Monoclinic I2BrF from first principles

This crystal was derived from ICl (Cmcm) by replacing Cl by Br, then replacing 50% of the Br by F in an ordered pattern.

Method
We optimised the atoms and lattice with plane-wave r2SCAN+D3(BJ) in our DFT code, keeping the symmetry. For comparison we relaxed it with the hybrid HSE06+D3(BJ) (our DFT code).

Computing times, on virtual CPUs of a shared AMD EPYC server
Method | k-points | One run
r2SCAN+D3(BJ) (our DFT code) | 5×5×5 | 87 s on 1 CPU
r2SCAN+D3(BJ) (VASP) | 5×5×5 | not given
TPSS (VASP) | 5×5×5 | not given
DSH (VASP) | 3×3×3 | not given
HSE06+D3(BJ) (our DFT code) | 4×4×4 | 89 s on 2 CPUs
One run is the wall time to compute the 8-atom cell from scratch, at fixed geometry with those k-points, plus any analysis of its bands, orbitals and charges, which differs between methods. One run of DSH (VASP) leaves out the run for its permittivity. Semilocal runs correct the energies, forces and stresses of HSE06+D3(BJ) (our DFT code) for a coarse k-mesh, and a single run's time leaves them out.

Spin-orbit coupling is left out of the properties listed below, though the crystal holds I. The formation energy's elemental references include the Br2 molecule and the I2 molecule. HSE06+D3(BJ) (our DFT code): In tests on layered crystals, this functional made a layer's own lattice about 1% too small, and put the layers about 3% too close. The HSE06+D3(BJ) k-mesh is coarse, which can put its gap about 0.05 eV off.

Properties
Property | Method and value
Band gap (eV) | r2SCAN+D3(BJ) gives 1.08, HSE06+D3(BJ) gives 1.89
Formation energy (eV/atom) | r2SCAN+D3(BJ) gives −0.655, HSE06+D3(BJ) gives −0.685
Volume per atom (Å³) | r2SCAN+D3(BJ) gives 33.89, HSE06+D3(BJ) gives 32.62
Bulk modulus (GPa) | HSE06+D3(BJ) gives 10

In r2SCAN+D3(BJ) the gap is nearly direct in this ordered cell; the valence edge is mainly I p; the conduction edge is mainly I p and Br p. BEEF-vdW in the program VASP disagrees on the volume per atom, giving 40.62 Å³. Local-orbital PBEsol+D3 in the program SIESTA disagrees on the band gap, giving 0.23 eV.

Stability
At 0 K, r2SCAN+D3(BJ) finds no imaginary vibration at the zone centre, though local-orbital PBEsol+D3 in the program SIESTA finds almost no stiffness against one strain. Its r2SCAN+D3(BJ) energy of mixing from IBr and IF in the Cmcm structure is −6 meV/atom.

Structure
data_I2BrF
_symmetry_space_group_name_H-M 'C2/m'
_symmetry_Int_Tables_number 12
_cell_length_a 16.996
_cell_length_b 7.266
_cell_length_c 4.54
_cell_angle_alpha 90
_cell_angle_beta 104.69
_cell_angle_gamma 90
loop_
_atom_site_label
_atom_site_fract_x
_atom_site_fract_y
_atom_site_fract_z
F1 0.1126 0 0.3419
Br1 0.3655 0 0.0198
I1 0.2328 0 0.2046
I2 0 0.5 0.5
I3 0 0 0